Relaxed structures: BaWO4

In BaWO4, one W atom in 4 was replaced by Ge or Se. All runs used one cell of 24 atoms, in which the atoms and the lattice relaxed.

Ge substituting for W in BaWO4 (C2/c), 1 in 4, spin-polarized, relaxed in HSE06:
24
Lattice="-2.8561 -2.831 -6.3914 2.8561 2.831 -6.3914 5.638 -5.5872 0" pbc="T T T"
O 1.514 -0.639 -10.613
O 4.103 -4.961 -10.445
Ba 5.657 -2.775 -9.551
Ge 2.801 -5.606 -9.331
O 3.606 -6.904 -8.578
O 1.995 -4.308 -8.578
O 3.509 -1.287 -8.627
O 2.166 1.324 -8.627
O 4.956 -4.252 -7.41
O 0.707 -1.302 -7.384
Ba -2.798 -2.782 -6.478
Ba 2.761 -2.843 -6.478
W 5.657 -5.558 -6.429
W 5.656 0.008 -6.429
O 4.35 -0.702 -5.47
O 1.325 0.739 -5.47
O 4.362 -6.173 -5.375
O 1.239 -5.038 -5.375
O 1.305 -2.155 -4.221
O 4.354 -3.42 -4.054
W -0.019 -2.812 -3.233
Ba 2.838 0.019 -3.227
O 3.501 -4.129 -1.019
O 2.112 -1.492 -0.992

Ge substituting for W in BaWO4 (C2/c), 1 in 4, spin-polarized, relaxed in PBEsol:
24
Lattice="-2.8 -2.7875 -6.2809 2.8 2.7875 -6.2809 5.6005 -5.5754 0" pbc="T T T"
O 1.504 -0.701 -10.428
O 4.152 -4.917 -10.325
Ge 2.8 -5.575 -9.388
Ba 5.6 -2.788 -9.397
W 2.8 0 -9.418
O 3.596 -6.839 -8.452
O 2.004 -4.312 -8.452
O 3.509 -1.299 -8.417
O 2.092 1.299 -8.417
O 4.878 -4.237 -7.258
O 0.704 -1.299 -7.303
Ba 2.82 -8.328 -6.288
W 5.608 -5.561 -6.308
Ba 2.781 -2.822 -6.288
O 4.327 -6.238 -5.257
O 1.273 -4.912 -5.257
O 4.269 -0.711 -5.346
O 1.331 0.711 -5.346
O 1.296 -2.087 -4.147
O 4.249 -3.446 -4.044
Ba 2.8 0 -3.18
O 3.522 -4.126 -0.977
O 2.097 -1.489 -1.022
W 2.793 -2.802 -0.027

Ge substituting for W in BaWO4 (C2/c), 1 in 4, spin-polarized, relaxed in r2SCAN:
24
Lattice="-2.8419 -2.805 -6.3502 2.8419 2.805 -6.3502 5.6554 -5.5815 0" pbc="T T T"
O 1.527 -0.674 -10.545
O 4.173 -4.976 -10.389
Ba 5.662 -2.784 -9.495
Ge 2.821 -5.589 -9.397
O 3.643 -6.85 -8.549
O 1.999 -4.327 -8.549
O 3.527 -1.295 -8.538
O 2.143 1.309 -8.538
O 0.707 -1.301 -7.361
O 4.952 -4.239 -7.345
W 5.671 -5.558 -6.385
Ba -2.8 -2.764 -6.389
Ba 2.786 -2.831 -6.389
W 5.654 -0.009 -6.385
O 4.335 -0.71 -5.424
O 1.335 0.724 -5.424
O 4.378 -6.197 -5.327
O 1.263 -4.981 -5.327
O 1.3 -2.117 -4.195
O 4.31 -3.397 -4.039
W -0.007 -2.798 -3.191
Ba 2.835 0.007 -3.22
O 3.531 -4.133 -0.995
O 2.121 -1.49 -1.01

Se substituting for W in BaWO4 (C2/c), 1 in 4, relaxed in HSE06:
24
Lattice="-2.803 -2.8025 -6.398 2.803 2.8025 -6.398 5.6076 -5.6066 0" pbc="T T T"
O 1.486 -0.657 -10.599
O 4.001 -4.963 -10.511
Se 2.804 -5.606 -9.586
Ba 5.607 -2.804 -9.576
O 3.447 -6.803 -8.662
O 2.161 -4.409 -8.662
O 3.462 -1.318 -8.615
O 2.145 1.317 -8.615
O 4.974 -4.272 -7.358
O 0.669 -1.32 -7.403
Ba 2.841 -2.822 -6.397
Ba 8.373 -2.785 -6.397
W 0.019 -0.006 -6.399
W 5.588 0.005 -6.399
O 4.308 -6.27 -5.401
O 1.301 -4.943 -5.401
O 4.252 -0.641 -5.432
O 1.355 0.64 -5.432
O 1.317 -2.146 -4.201
O 4.411 -3.447 -4.113
W 0 -2.803 -3.209
Ba 2.803 0 -3.22
O 3.437 -4.138 -0.96
O 2.135 -1.483 -1.005

Se substituting for W in BaWO4 (C2/c), 1 in 4, relaxed in PBEsol:
24
Lattice="-2.7806 -2.7792 -6.3145 2.7806 2.7792 -6.3145 5.5616 -5.5589 0" pbc="T T T"
O 1.469 -0.684 -10.483
O 3.979 -4.888 -10.397
Se 2.781 -5.559 -9.46
Ba 5.561 -2.78 -9.452
O 3.451 -6.758 -8.523
O 2.111 -4.36 -8.523
O 3.466 -1.312 -8.482
O 2.096 1.311 -8.482
O 4.908 -4.229 -7.281
O 0.699 -1.319 -7.326
Ba 2.817 -2.8 -6.314
Ba 8.306 -2.759 -6.314
W 0.023 -0.008 -6.315
W 5.538 0.007 -6.315
O 4.269 -6.246 -5.309
O 1.293 -4.871 -5.309
O 4.204 -0.665 -5.344
O 1.357 0.665 -5.344
O 1.312 -2.095 -4.169
O 4.363 -3.45 -4.083
W 0 -2.779 -3.169
Ba 2.781 0 -3.177
O 3.434 -4.109 -0.967
O 2.082 -1.46 -1.011

Se substituting for W in BaWO4 (C2/c), 1 in 4, relaxed in r2SCAN:
24
Lattice="-2.7984 -2.7968 -6.3758 2.7984 2.7968 -6.3758 5.5974 -5.5943 0" pbc="T T T"
O 1.482 -0.667 -10.573
O 3.997 -4.942 -10.485
Se 2.799 -5.594 -9.553
Ba 5.597 -2.797 -9.546
O 3.45 -6.792 -8.62
O 2.148 -4.396 -8.62
O 3.467 -1.317 -8.575
O 2.13 1.316 -8.575
O 0.684 -1.323 -7.385
O 4.96 -4.262 -7.344
Ba 2.835 -2.823 -6.375
Ba 8.359 -2.771 -6.375
W 0.024 -0.006 -6.376
W 5.573 0.006 -6.376
O 4.302 -6.264 -5.372
O 1.296 -4.924 -5.372
O 4.237 -0.652 -5.405
O 1.36 0.652 -5.405
O 1.317 -2.13 -4.197
O 4.399 -3.449 -4.109
W 0 -2.797 -3.198
Ba 2.799 0 -3.206
O 3.436 -4.13 -0.968
O 2.115 -1.474 -1.009
